Relaxed structures: GaAlB4N6

In GaAlB4N6, one Al atom in 6 was replaced by Zn, Sn or Pb. All runs used one cell of 72 atoms, in which the atoms and the lattice relaxed.

Zn substituting for Al in GaAlB4N6 (Cm), 1 in 6, spin-polarized, relaxed in r2SCAN:
72
Lattice="0 8.1919 0 -3.2812 -4.0959 -6.4411 -10.2524 0 0.0393" pbc="T T T"
N -11.342 -1.365 -5.568
N -11.343 1.367 -5.569
N -6.21 2.731 -5.605
N -11.343 4.094 -5.569
N -6.237 -2.746 -5.541
N -6.237 0.016 -5.541
N -3.465 -2.724 -5.42
N -8.591 -1.365 -5.387
N -3.465 -0.007 -5.42
N -8.59 1.366 -5.401
N -3.467 2.731 -5.42
N -8.59 4.095 -5.401
B -2.554 -1.365 -4.984
B -2.547 1.361 -4.982
B -7.667 2.731 -4.965
B -2.547 4.1 -4.982
B -7.666 -2.723 -4.947
B -7.666 -0.008 -4.947
B -5 2.731 -4.652
B -5.006 -2.714 -4.645
B -10.132 -1.365 -4.624
B -5.006 -0.016 -4.645
B -10.129 1.369 -4.629
B -10.129 4.093 -4.629
N -5.167 -1.365 -3.783
N -10.293 0.001 -3.775
N -5.171 1.364 -3.795
N -10.28 2.731 -3.787
N -5.171 4.097 -3.795
N -10.293 5.46 -3.775
N -2.171 -1.365 -3.392
N -7.297 -0.003 -3.355
N -2.167 1.364 -3.395
N -7.291 2.731 -3.376
N -2.167 4.097 -3.395
N -7.297 5.464 -3.355
B -6.501 1.364 -2.958
B -6.501 4.098 -2.958
B -6.5 -1.365 -2.949
B -11.627 0 -2.946
B -11.601 2.731 -2.936
B -11.627 5.461 -2.946
Ga -3.826 -1.365 -2.516
Ga -8.959 -0.006 -2.504
Ga -3.823 1.366 -2.527
Ga -8.949 2.731 -2.508
Ga -3.823 4.095 -2.527
Ga -8.959 5.467 -2.504
N -4.198 2.731 -1.377
N -4.13 0.005 -1.33
N -1.138 0.006 -1.277
N -9.235 1.359 -1.321
N -1.058 2.731 -1.341
N -9.235 4.102 -1.321
N -4.13 5.456 -1.33
N -1.138 5.455 -1.277
N -9.258 6.827 -1.31
N -6.278 1.357 -1.243
N -6.278 4.104 -1.243
N -6.265 6.827 -1.238
B -5.49 0.003 -0.717
B -10.605 1.382 -0.743
B -5.507 2.731 -0.735
B -10.605 4.079 -0.743
B -5.49 5.458 -0.717
B -10.618 6.827 -0.708
Al -2.698 0.03 -0.279
Zn -2.649 2.731 -0.338
Al -2.698 5.431 -0.279
Al -7.836 1.364 -0.242
Al -7.836 4.097 -0.242
Al -7.838 6.827 -0.248

Zn substituting for Al in GaAlB4N6 (Cm), 1 in 6, spin-polarized, relaxed in PBE:
72
Lattice="0 8.2247 0 -3.2981 -4.1123 -6.4809 -10.3164 0 0.0452" pbc="T T T"
N -6.276 -2.759 -5.568
N -11.412 -1.371 -5.591
N -6.276 0.017 -5.568
N -11.412 1.372 -5.592
N -6.25 2.742 -5.632
N -11.412 4.111 -5.592
N -3.484 -2.736 -5.454
N -3.484 -0.006 -5.454
N -3.487 2.742 -5.454
N -8.645 -1.371 -5.416
N -8.643 1.372 -5.431
N -8.643 4.111 -5.431
B -7.712 -2.734 -4.974
B -2.568 -1.371 -5.016
B -7.712 -0.007 -4.974
B -2.561 1.367 -5.014
B -7.714 2.742 -4.993
B -2.561 4.117 -5.014
B -5.038 -2.729 -4.672
B -5.038 -0.013 -4.672
B -10.19 1.374 -4.652
B -5.03 2.742 -4.678
B -10.19 4.109 -4.652
B -10.192 -1.371 -4.648
N -5.2 -1.371 -3.809
N -10.356 0.001 -3.796
N -5.203 1.371 -3.82
N -10.343 2.742 -3.808
N -5.203 4.112 -3.82
N -10.356 5.482 -3.796
N -2.176 -1.371 -3.417
N -7.335 -0.003 -3.377
N -2.172 1.37 -3.42
N -7.328 2.742 -3.398
N -2.172 4.113 -3.42
N -7.335 5.486 -3.377
B -6.536 -1.371 -2.967
B -11.695 0.001 -2.96
B -6.537 1.369 -2.976
B -6.537 4.114 -2.976
B -11.695 5.482 -2.96
B -11.67 2.742 -2.95
Ga -3.844 -1.371 -2.533
Ga -9.008 -0.006 -2.516
Ga -3.842 1.373 -2.543
Ga -8.998 2.742 -2.52
Ga -3.842 4.11 -2.543
Ga -9.008 5.489 -2.516
N -4.23 2.742 -1.376
N -1.062 2.742 -1.352
N -4.162 0.005 -1.33
N -1.141 0.005 -1.29
N -9.297 1.365 -1.317
N -6.315 1.363 -1.251
N -9.297 4.118 -1.317
N -6.315 4.121 -1.251
N -4.162 5.478 -1.33
N -1.141 5.478 -1.29
N -9.321 6.854 -1.306
N -6.301 6.854 -1.247
B -5.528 0.003 -0.717
B -10.674 1.387 -0.74
B -5.545 2.742 -0.734
B -10.674 4.096 -0.74
B -5.528 5.48 -0.717
B -10.688 6.854 -0.707
Al -2.712 0.032 -0.282
Zn -2.664 2.742 -0.34
Al -2.712 5.451 -0.282
Al -7.882 1.369 -0.239
Al -7.882 4.114 -0.239
Al -7.885 6.854 -0.245

Sn substituting for Al in GaAlB4N6 (Cm), 1 in 6, spin-polarized, relaxed in r2SCAN:
72
Lattice="0 8.2312 0 -3.3042 -4.1156 -6.4696 -10.3267 0 0.0407" pbc="T T T"
N -11.416 -1.372 -5.58
N -11.415 1.38 -5.583
N -6.248 2.744 -5.622
N -11.415 4.107 -5.583
N -6.305 -2.806 -5.543
N -6.305 0.062 -5.543
N -3.473 -2.74 -5.444
N -8.657 -1.372 -5.363
N -3.473 -0.004 -5.444
N -8.658 1.367 -5.415
N -3.476 2.744 -5.434
N -8.658 4.12 -5.415
B -2.561 -1.372 -4.997
B -12.876 1.376 -4.958
B -7.718 2.744 -4.981
B -12.876 4.111 -4.958
B -7.763 -2.745 -4.948
B -7.763 0.001 -4.948
B -5.044 2.744 -4.665
B -5.06 -2.755 -4.641
B -10.195 -1.372 -4.629
B -5.06 0.012 -4.641
B -10.193 1.378 -4.647
B -10.193 4.109 -4.647
N -5.213 -1.372 -3.803
N -10.367 0.003 -3.779
N -5.21 1.359 -3.809
N -10.332 2.744 -3.808
N -5.21 4.128 -3.809
N -10.367 5.485 -3.779
N -2.186 -1.372 -3.397
N -7.356 -0.003 -3.369
N -2.166 1.374 -3.408
N -7.342 2.744 -3.395
N -2.166 4.113 -3.408
N -7.356 5.491 -3.369
B -6.555 -1.372 -2.966
B -11.702 0.001 -2.954
B -6.558 1.361 -2.973
B -11.646 2.744 -2.972
B -6.558 4.126 -2.973
B -11.702 5.486 -2.954
Ga -3.848 1.346 -2.56
Ga -3.848 4.142 -2.56
Ga -3.864 -1.372 -2.528
Ga -9.018 -0.015 -2.513
Ga -9.001 2.744 -2.507
Ga -9.018 5.503 -2.513
N -4.406 2.744 -1.509
N -0.904 2.744 -1.382
N -4.166 0.002 -1.33
N -1.129 0.004 -1.269
N -9.261 1.348 -1.327
N -6.363 1.35 -1.259
N -9.261 4.139 -1.327
N -6.363 4.138 -1.259
N -4.166 5.486 -1.33
N -1.129 5.483 -1.269
N -9.318 6.859 -1.309
N -6.311 6.859 -1.241
B -5.663 2.744 -0.837
B -5.535 0 -0.726
B -10.622 1.366 -0.744
B -10.622 4.121 -0.744
B -5.535 5.487 -0.726
B -10.679 6.859 -0.705
Sn -2.736 2.744 -0.409
Al -2.72 0 -0.28
Al -2.72 5.487 -0.28
Al -7.889 1.364 -0.221
Al -7.889 4.123 -0.221
Al -7.89 6.859 -0.247

Sn substituting for Al in GaAlB4N6 (Cm), 1 in 6, spin-polarized, relaxed in PBE:
72
Lattice="0 8.2734 0 -3.3125 -4.1367 -6.5045 -10.3818 0 0.0558" pbc="T T T"
N -6.341 -2.833 -5.552
N -11.478 -1.379 -5.598
N -6.341 0.076 -5.552
N -11.473 1.387 -5.598
N -6.276 2.758 -5.638
N -11.473 4.129 -5.598
N -3.491 -2.754 -5.474
N -3.491 -0.004 -5.474
N -3.492 2.758 -5.465
N -8.706 -1.379 -5.407
N -8.698 1.376 -5.435
N -8.698 4.14 -5.435
B -7.798 -2.77 -4.967
B -2.575 -1.379 -5.029
B -7.798 0.012 -4.967
B -12.942 1.382 -4.973
B -7.753 2.758 -4.999
B -12.942 4.134 -4.973
B -5.085 -2.773 -4.656
B -5.085 0.015 -4.656
B -10.242 1.386 -4.663
B -5.065 2.758 -4.681
B -10.242 4.129 -4.663
B -10.252 -1.379 -4.648
N -5.239 -1.379 -3.819
N -10.419 0.001 -3.795
N -5.233 1.37 -3.822
N -10.382 2.758 -3.827
N -5.233 4.146 -3.822
N -10.419 5.514 -3.795
N -2.188 -1.379 -3.424
N -7.386 -0.003 -3.381
N -2.168 1.38 -3.433
N -7.368 2.758 -3.405
N -2.168 4.136 -3.433
N -7.386 5.519 -3.381
B -6.584 -1.379 -2.974
B -11.76 0 -2.963
B -6.584 1.372 -2.976
B -11.702 2.758 -2.981
B -6.584 4.144 -2.976
B -11.76 5.516 -2.963
Ga -3.86 1.355 -2.565
Ga -3.86 4.161 -2.565
Ga -3.875 -1.379 -2.536
Ga -9.059 -0.017 -2.517
Ga -9.042 2.758 -2.512
Ga -9.059 5.533 -2.517
N -4.402 2.758 -1.481
N -0.906 2.758 -1.428
N -4.189 0.002 -1.324
N -1.133 0.003 -1.286
N -9.315 1.354 -1.318
N -6.384 1.359 -1.256
N -9.315 4.162 -1.318
N -6.384 4.157 -1.256
N -4.189 5.514 -1.324
N -1.133 5.512 -1.286
N -9.374 6.895 -1.298
N -6.34 6.895 -1.245
B -5.673 2.758 -0.791
B -5.565 0.001 -0.722
B -10.686 1.37 -0.748
B -10.686 4.145 -0.748
B -5.565 5.514 -0.722
B -10.741 6.895 -0.697
Sn -2.725 2.758 -0.381
Al -2.728 -0.003 -0.274
Al -2.728 5.518 -0.274
Al -7.926 1.371 -0.214
Al -7.926 4.144 -0.214
Al -7.93 6.895 -0.238

Pb substituting for Al in GaAlB4N6 (Cm), 1 in 6, spin-polarized, relaxed in r2SCAN:
72
Lattice="0 8.217 0 -3.3092 -4.1085 -6.6029 -10.2843 0 0.0119" pbc="T T T"
N -11.361 -1.369 -5.697
N -11.383 1.371 -5.718
N -6.238 2.739 -5.729
N -11.383 4.107 -5.718
N -6.302 -2.839 -5.595
N -6.302 0.101 -5.595
N -3.473 -2.728 -5.492
N -3.473 -0.011 -5.492
N -8.647 1.357 -5.522
N -3.481 2.739 -5.53
N -8.647 4.121 -5.522
N -8.583 -1.369 -5.278
B -2.576 -1.369 -5.083
B -2.564 1.357 -5.103
B -7.716 2.739 -5.096
B -2.564 4.121 -5.103
B -7.75 -2.708 -5.001
B -7.75 -0.031 -5.001
B -10.153 1.376 -4.771
B -5.028 2.739 -4.766
B -10.153 4.102 -4.771
B -5.036 -2.749 -4.726
B -10.105 -1.369 -4.721
B -5.036 0.01 -4.726
N -5.194 -1.369 -3.858
N -10.333 0.012 -3.868
N -5.204 1.354 -3.901
N -10.297 2.739 -3.926
N -5.204 4.124 -3.901
N -10.333 5.466 -3.868
N -2.181 -1.369 -3.458
N -2.162 1.368 -3.489
N -7.33 2.739 -3.498
N -2.162 4.11 -3.489
N -7.323 0.005 -3.415
N -7.323 5.473 -3.415
B -11.666 0 -3.089
B -6.551 1.346 -3.088
B -11.611 2.739 -3.099
B -6.551 4.132 -3.088
B -11.666 5.478 -3.089
B -6.53 -1.369 -3.034
Ga -3.837 1.3 -2.667
Ga -3.837 4.178 -2.667
Ga -3.85 -1.369 -2.556
Ga -8.992 -0.019 -2.58
Ga -8.977 2.739 -2.594
Ga -8.992 5.497 -2.58
N -4.416 2.739 -1.722
N -0.899 2.739 -1.505
N -9.216 1.35 -1.382
N -9.216 4.128 -1.382
N -9.28 6.847 -1.353
N -4.131 0.021 -1.349
N -1.135 0.018 -1.281
N -6.357 1.36 -1.329
N -6.357 4.118 -1.329
N -4.131 5.457 -1.349
N -1.135 5.46 -1.281
N -6.278 6.847 -1.256
B -5.697 2.739 -1.195
B -10.597 1.36 -0.896
B -10.597 4.118 -0.896
B -5.508 0.007 -0.761
B -5.508 5.471 -0.761
B -10.641 6.847 -0.758
Pb -2.765 2.739 -0.407
Al -7.866 6.847 -0.255
Al -2.711 0.002 -0.248
Al -7.862 1.374 -0.233
Al -7.862 4.104 -0.233
Al -2.711 5.476 -0.248

Pb substituting for Al in GaAlB4N6 (Cm), 1 in 6, spin-polarized, relaxed in PBE:
72
Lattice="0 8.2605 0 -3.3245 -4.1302 -6.6326 -10.3477 0 0.0199" pbc="T T T"
N -11.426 -1.377 -5.711
N -11.449 1.379 -5.731
N -6.276 2.753 -5.745
N -11.449 4.128 -5.731
N -6.342 -2.857 -5.614
N -6.342 0.103 -5.614
N -3.5 2.753 -5.555
N -3.491 -2.743 -5.527
N -3.491 -0.01 -5.527
N -8.699 1.364 -5.542
N -8.699 4.143 -5.542
N -8.635 -1.377 -5.294
B -2.583 -1.377 -5.109
B -2.574 1.366 -5.127
B -7.761 2.753 -5.113
B -2.574 4.141 -5.127
B -7.796 -2.723 -5.019
B -7.796 -0.031 -5.019
B -10.213 1.383 -4.783
B -5.057 2.753 -4.784
B -10.213 4.124 -4.783
B -5.069 -2.762 -4.747
B -10.164 -1.377 -4.733
B -5.069 0.009 -4.747
N -5.226 -1.377 -3.88
N -10.395 0.012 -3.882
N -5.235 1.36 -3.921
N -10.359 2.753 -3.938
N -5.235 4.147 -3.921
N -10.395 5.495 -3.882
N -2.185 -1.377 -3.481
N -2.166 1.375 -3.509
N -7.367 2.753 -3.513
N -2.166 4.132 -3.509
N -7.36 0.005 -3.43
N -7.36 5.502 -3.43
B -11.731 0.001 -3.091
B -6.586 1.354 -3.095
B -11.676 2.753 -3.102
B -6.586 4.153 -3.095
B -11.731 5.506 -3.091
B -6.566 -1.377 -3.044
Ga -3.854 1.304 -2.681
Ga -3.854 4.203 -2.681
Ga -3.867 -1.377 -2.569
Ga -9.041 -0.018 -2.584
Ga -9.026 2.753 -2.596
Ga -9.041 5.525 -2.584
N -4.448 2.753 -1.732
N -0.903 2.753 -1.509
N -9.278 1.357 -1.371
N -9.278 4.15 -1.371
N -4.162 0.021 -1.346
N -1.14 0.016 -1.293
N -6.393 1.365 -1.342
N -6.393 4.142 -1.342
N -4.162 5.486 -1.346
N -1.14 5.491 -1.293
N -9.343 6.884 -1.345
N -6.314 6.884 -1.266
B -5.731 2.753 -1.195
B -10.664 1.368 -0.875
B -10.664 4.139 -0.875
B -5.546 0.006 -0.763
B -5.546 5.501 -0.763
B -10.712 6.884 -0.753
Pb -2.782 2.753 -0.411
Al -7.912 6.884 -0.252
Al -2.727 -0.001 -0.248
Al -7.903 1.381 -0.228
Al -7.903 4.126 -0.228
Al -2.727 5.508 -0.248
